Computed properties of Cs3KAg4O4 (Imm2)

Cs3KAg4O4 was derived from CsAgO (I4/mmm) by replacing 25% of the Cs by K in an ordered pattern.

How was it computed?
Structure relaxed by PBEsol in the program GPAW. Also run on that structure: the hybrid HSE06 (VASP). Relaxed separately: the machine-learned potential MACE-MPA-0.

Computing times, on virtual CPUs of a shared server
Method | k-points | One run
PBEsol (GPAW) | 5×5×5 | 7.2 min on 8 CPUs
mBJ (VASP) | 5×5×5 | not given
HSE06 (VASP) | 3×3×3 | not given
MACE-MPA-0 | n/a | under 1 s on 1 CPU
One run is the wall time to compute the 12-atom cell from scratch, at fixed geometry with those k-points, plus any analysis of its bands, orbitals and charges, which differs between methods.

What does the calculation predict?
Property | Method and value
Band gap (eV) | PBEsol gives 1.48, HSE06 gives 2.85
Formation energy (eV/atom) | PBEsol gives −0.776, MACE-MPA-0 gives −0.867
Volume per atom (Å³) | PBEsol gives 25.30, MACE-MPA-0 gives 27.14
Bulk modulus (GPa) | MACE-MPA-0 gives 24

In PBEsol the gap is direct; the valence edge is mainly O p and Ag d; the conduction edge is mainly Ag d and Ag p.

What is known of its stability?
At 0 K, local-orbital LDA in the program CP2K finds no imaginary vibration at the zone centre. Its PBEsol energy of mixing from CsAgO and KAgO in the I4/mmm structure is +13 meV/atom.

Where are the atoms?
The crystal is orthorhombic (Imm2). Its primitive cell in POSCAR format:
Cs3KAg4O4
1.0
-5.0638 4.948 3.0289
5.0638 -4.948 3.0289
5.0638 4.948 -3.0289
O Ag K Cs
4 4 1 3
Direct
0 0.2859 0.2859
0.2916 0.0035 0.2951
0.7084 0.0035 0.7119
0 0.718 0.718
0.1445 0.8611 0.0055
0.8535 0.1454 0.9989
0.1465 0.1454 0.292
0.8555 0.8611 0.7166
0.5 0.1722 0.6722
0.1974 0.502 0.6994
0.5 0.7999 0.2999
0.8026 0.502 0.3045

Cs has 4 O at 2.92 to 3.03 Å; K has 4 O at 2.68 to 3.06 Å.